Relaxed structures: PtCoO2

In PtCoO2, one Pt atom in 7 was replaced by Zr or Re. All runs used one cell of 28 atoms, in which the atoms and the lattice relaxed.

Zr substituting for Pt in PtCoO2 (R-3m), 1 in 7, relaxed in r2SCAN:
{"group": "R-3", "cell": {"a": 7.518, "c": 17.957}, "sites": [["Co", "3a", 0, 0, 0], ["Co", "18f", 0.0477, 0.8083, 0.6683], ["O", "6c", 0, 0, 0.3849], ["O", "18f", 0.0475, 0.8073, 0.2787], ["O", "18f", 0.048, 0.8091, 0.0539], ["Pt", "18f", 0.0459, 0.8027, 0.1664], ["Zr", "3b", 0, 0, 0.5]]}

Zr substituting for Pt in PtCoO2 (R-3m), 1 in 7, relaxed in PBEsol:
{"group": "R-3", "cell": {"a": 7.485, "c": 17.857}, "sites": [["Co", "3b", 0, 0, 0.5], ["Co", "18f", 0.0478, 0.2395, 0.1683], ["O", "6c", 0, 0, 0.1151], ["O", "18f", 0.0475, 0.2402, 0.7787], ["O", "18f", 0.0478, 0.2388, 0.5539], ["Pt", "18f", 0.0456, 0.2425, 0.6665], ["Zr", "3a", 0, 0, 0]]}

Zr substituting for Pt in PtCoO2 (R-3m), 1 in 7, relaxed in r2SCAN+rVV10:
{"group": "R-3", "cell": {"a": 7.489, "c": 17.93}, "sites": [["Co", "3a", 0, 0, 0], ["Co", "18f", 0.0477, 0.8083, 0.6683], ["O", "6c", 0, 0, 0.385], ["O", "18f", 0.0475, 0.8074, 0.2786], ["O", "18f", 0.0481, 0.8092, 0.054], ["Pt", "18f", 0.0457, 0.803, 0.1664], ["Zr", "3b", 0, 0, 0.5]]}

Zr substituting for Pt in PtCoO2 (R-3m), 1 in 7, relaxed in HSE06:
{"group": "R-3", "cell": {"a": 7.509, "c": 17.842}, "sites": [["Co", "3b", 0, 0, 0.5], ["Co", "18f", 0.0477, 0.2395, 0.1683], ["O", "6c", 0, 0, 0.1156], ["O", "18f", 0.0477, 0.2406, 0.7789], ["O", "18f", 0.0485, 0.2391, 0.5536], ["Pt", "18f", 0.0466, 0.2436, 0.6664], ["Zr", "3a", 0, 0, 0]]}

Re substituting for Pt in PtCoO2 (R-3m), 1 in 7, spin-polarized, relaxed in r2SCAN:
{"group": "R-3", "cell": {"a": 7.46, "c": 17.86}, "sites": [["Co", "3a", 0, 0, 0], ["Co", "18f", 0.0475, 0.809, 0.6673], ["O", "6c", 0, 0, 0.3889], ["O", "18f", 0.0479, 0.8087, 0.2788], ["O", "18f", 0.0484, 0.8095, 0.0543], ["Pt", "18f", 0.0498, 0.806, 0.1666], ["Re", "3b", 0, 0, 0.5]]}

Re substituting for Pt in PtCoO2 (R-3m), 1 in 7, spin-polarized, relaxed in PBEsol:
{"group": "R-3", "cell": {"a": 7.415, "c": 17.795}, "sites": [["Co", "3a", 0, 0, 0], ["Co", "18f", 0.0474, 0.8096, 0.6672], ["O", "6c", 0, 0, 0.3909], ["O", "18f", 0.0479, 0.8089, 0.2788], ["O", "18f", 0.0486, 0.8098, 0.0545], ["Pt", "18f", 0.05, 0.8063, 0.1666], ["Re", "3b", 0, 0, 0.5]]}

Re substituting for Pt in PtCoO2 (R-3m), 1 in 7, spin-polarized, relaxed in r2SCAN+rVV10:
{"group": "R-3", "cell": {"a": 7.43, "c": 17.836}, "sites": [["Co", "3a", 0, 0, 0], ["Co", "18f", 0.0475, 0.809, 0.6673], ["O", "6c", 0, 0, 0.3889], ["O", "18f", 0.0478, 0.8087, 0.2788], ["O", "18f", 0.0483, 0.8096, 0.0544], ["Pt", "18f", 0.0496, 0.8062, 0.1666], ["Re", "3b", 0, 0, 0.5]]}

Re substituting for Pt in PtCoO2 (R-3m), 1 in 7, spin-polarized, relaxed in HSE06:
{"group": "R-3", "cell": {"a": 7.454, "c": 17.759}, "sites": [["Co", "3b", 0, 0, 0.5], ["Co", "18f", 0.0475, 0.2387, 0.1674], ["O", "6c", 0, 0, 0.1125], ["O", "18f", 0.048, 0.2397, 0.779], ["O", "18f", 0.0485, 0.2391, 0.554], ["Pt", "18f", 0.0495, 0.2441, 0.6666], ["Re", "3a", 0, 0, 0]]}
